Relaxed structures: CdAs2

In CdAs2, one As atom in 16 was replaced by Sb, Pb or Bi. All runs used one cell of 24 atoms, in which the atoms and the lattice relaxed.

Sb substituting for As in CdAs2 (I4122), 1 in 16, relaxed in r2SCAN (VASP):
24
Lattice="8.025 0.0054 4.7343 8.025 -0.0054 -4.7343 0 8.156 -4.7251" pbc="T T T"
As 6.042 7.614 -7.704
As 7.553 6.114 -6.503
Cd 4.002 8.055 -5.987
Cd 12.02 8.136 -5.876
As 9.992 3.619 -5.373
As 6.042 4.613 -5.302
As 4.512 6.118 -4.136
As 12.537 6.115 -4.135
Cd 8.034 4.074 -3.524
As 9.992 0.452 -2.908
As 6.015 7.631 -2.94
Cd 3.995 4.096 -2.395
Cd 12.027 4.177 -2.284
As 8.504 2.03 -1.775
As 7.539 6.119 -1.769
As 10.012 3.541 -0.576
As 6.015 4.607 -0.597
Cd 7.998 0.008 -0.006
Sb 3.674 2.041 0.594
As 11.544 2.041 0.594
Cd 7.998 4.074 1.195
As 10.012 0.541 1.764
As 8.504 2.052 2.963
Cd 8.034 0.008 4.712

Sb substituting for As in CdAs2 (I4122), 1 in 16, relaxed in PBEsol (GPAW):
24
Lattice="7.9185 0.005 4.6835 7.9185 -0.005 -4.6835 0 8.0374 -4.6751" pbc="T T T"
As 5.965 7.538 -7.619
As 7.489 6.025 -6.434
Cd 3.935 7.925 -5.924
Cd 11.863 8.023 -5.817
As 9.863 3.598 -5.31
As 5.965 4.512 -5.249
As 4.425 6.027 -4.092
As 12.343 6.027 -4.092
Cd 7.928 4.015 -3.485
As 9.863 0.414 -2.882
As 5.936 7.556 -2.909
Cd 3.945 4.032 -2.367
Cd 11.853 4.13 -2.26
As 8.361 1.998 -1.76
As 7.47 6.03 -1.75
As 9.875 3.519 -0.569
As 5.936 4.504 -0.591
Cd 7.892 0.009 -0.009
Sb 3.659 2.011 0.588
As 11.423 2.011 0.588
Cd 7.892 4.014 1.184
As 9.875 0.503 1.744
As 8.361 2.025 2.935
Cd 7.928 0.007 4.66

Pb substituting for As in CdAs2 (I4122), 1 in 16, spin-polarized, relaxed in r2SCAN (VASP):
24
Lattice="8.0302 -0.0051 4.7189 8.0302 0.0051 -4.7189 0 8.2194 -4.7281" pbc="T T T"
As 6.043 7.676 -7.687
As 7.557 6.168 -6.495
Cd 3.887 7.931 -6.036
Cd 11.973 8.185 -5.889
As 10.015 3.685 -5.338
As 6.043 4.659 -5.304
As 12.564 6.169 -4.167
As 4.533 6.162 -4.104
Cd 8.058 4.127 -3.534
As 10.015 0.431 -2.925
As 6.039 7.695 -2.926
Cd 3.943 4.146 -2.383
Cd 11.917 4.399 -2.235
As 8.519 2.018 -1.82
As 7.561 6.163 -1.776
As 10.002 3.523 -0.577
As 6.039 4.63 -0.627
Cd 7.985 0.035 -0.034
Cd 8.058 8.198 -0.019
Pb 3.897 2.053 0.588
As 11.57 2.053 0.588
Cd 7.985 4.071 1.209
As 10.002 0.583 1.753
As 8.519 2.088 2.995

Pb substituting for As in CdAs2 (I4122), 1 in 16, spin-polarized, relaxed in PBEsol (GPAW) (doubtful):
24
Lattice="7.9476 -0.0094 4.6654 7.9476 0.0094 -4.6654 0 8.0676 -4.682" pbc="T T T"
As 5.981 7.59 -7.592
As 7.512 6.057 -6.427
Cd 3.819 7.772 -5.956
Cd 11.869 8.062 -5.855
As 9.915 3.648 -5.265
As 5.981 4.523 -5.263
As 4.466 6.027 -4.054
As 12.414 6.076 -4.136
Cd 7.96 4.052 -3.504
As 9.915 0.398 -2.908
As 5.98 7.589 -2.907
Cd 3.921 4.042 -2.335
Cd 11.767 4.331 -2.233
As 8.406 1.987 -1.806
As 7.514 6.047 -1.762
As 9.892 3.498 -0.565
As 5.98 4.505 -0.617
Cd 7.901 0.041 -0.037
Cd 7.96 8.042 -0.019
Pb 3.911 2.013 0.579
As 11.476 2.013 0.579
Cd 7.901 3.985 1.195
As 9.892 0.529 1.723
As 8.406 2.04 2.964

Bi substituting for As in CdAs2 (I4122), 1 in 16, relaxed in r2SCAN (VASP):
24
Lattice="7.9858 0.0085 4.7413 7.9858 -0.0085 -4.7413 0 8.2177 -4.727" pbc="T T T"
As 6.017 7.658 -7.712
As 7.528 6.158 -6.509
Cd 3.928 8.034 -6.025
Cd 11.939 8.186 -5.868
As 9.947 3.644 -5.384
As 6.017 4.657 -5.305
As 4.488 6.161 -4.135
As 12.474 6.164 -4.141
Cd 8.004 4.107 -3.525
As 9.947 0.454 -2.906
As 5.987 7.676 -2.935
Cd 3.954 4.138 -2.408
Cd 11.914 4.29 -2.251
As 8.455 2.038 -1.79
As 7.518 6.166 -1.767
As 9.947 3.543 -0.566
As 5.987 4.657 -0.599
Cd 7.949 0.01 -0.024
Bi 3.802 2.058 0.596
As 11.501 2.058 0.596
Cd 7.949 4.105 1.216
As 9.947 0.572 1.758
As 8.455 2.077 2.983
Cd 8.004 0.008 4.718

Bi substituting for As in CdAs2 (I4122), 1 in 16, relaxed in PBEsol (GPAW):
24
Lattice="7.8758 0.0059 4.689 7.8758 -0.0059 -4.689 0 8.109 -4.6793" pbc="T T T"
As 5.937 7.595 -7.622
As 7.463 6.078 -6.44
Cd 3.852 7.906 -5.958
Cd 11.784 8.089 -5.812
As 9.812 3.629 -5.319
As 5.937 4.561 -5.258
As 4.4 6.074 -4.09
As 12.275 6.088 -4.101
Cd 7.889 4.052 -3.486
As 9.812 0.418 -2.882
As 5.908 7.604 -2.907
Cd 3.908 4.073 -2.379
Cd 11.727 4.256 -2.233
As 8.305 2.008 -1.777
As 7.453 6.084 -1.751
As 9.805 3.52 -0.558
As 5.908 4.564 -0.595
Cd 7.84 0.012 -0.028
Bi 3.787 2.029 0.589
As 11.376 2.029 0.589
Cd 7.84 4.047 1.205
As 9.805 0.539 1.735
As 8.305 2.051 2.954
Cd 7.889 0.007 4.663
